Computed properties of Sc6C3N2 (R-3m)

This crystal was modelled from Al6C3N2 (R-3m) by replacing Al by Sc.

Structure relaxed by r2SCAN in our DFT code. Relaxed separately: PBEsol (our DFT code), the machine-learned potential MACE-MPA-0 and the hybrid HSE06 (our DFT code).

Computing times, on virtual CPUs of a shared AMD EPYC server
Method | k-points | One run
r2SCAN (our DFT code) | 10×10×10 | 1.9 min on 1 CPU
PBEsol (our DFT code) | 10×10×10 | 70 s on 1 CPU
r2SCAN (our DFT code, second run) | 10×10×10 | 78 s on 1 CPU
HSE06 (our DFT code) | 10×10×10 | 53 s on 16 CPUs
Hartree-Fock (VASP) | 4×4×4 | not given
MACE-MPA-0 | n/a | under 1 s on 1 CPU
One run is the wall time to compute the 11-atom cell from scratch, at fixed geometry with those k-points, plus any analysis of its bands, orbitals and charges, which differs between methods. Semilocal runs correct the energies, forces and stresses of Hartree-Fock (VASP) for a coarse k-mesh, and a single run's time leaves them out.

The formation energy's elemental references include diamond-cubic C.

Property | r2SCAN | PBEsol | MACE-MPA-0 | HSE06
Formation energy (eV/atom) | −1.018 | −0.848 | −0.825 | −0.934
Volume per atom (Å³) | 15.31 | 14.91 | 15.00 | 15.32
Bulk modulus (GPa) | 124 | 125 | 105 | n/a
Shear modulus (GPa) | 47 | 44 | 45 | n/a
Debye temperature from elasticity (K) | 510 | 492 | 493 | n/a

It has no band gap in r2SCAN.

At 0 K, MACE-MPA-0 finds no imaginary vibration in a supercell of 44 atoms.

The crystal is trigonal (R-3m). Its primitive cell in POSCAR format:
Sc6C3N2
1.0
1.8524 3.2085 0
-1.8524 3.2085 0
0 -2.139 14.1633
C N Sc
3 2 6
Direct
0 0 0
0.1352 0.1352 0.4055
0.8648 0.8648 0.5945
0.2598 0.2598 0.7794
0.7402 0.7402 0.2206
0.0856 0.0856 0.2568
0.9144 0.9144 0.7432
0.1926 0.1926 0.5779
0.8074 0.8074 0.4221
0.3075 0.3075 0.9224
0.6925 0.6925 0.0776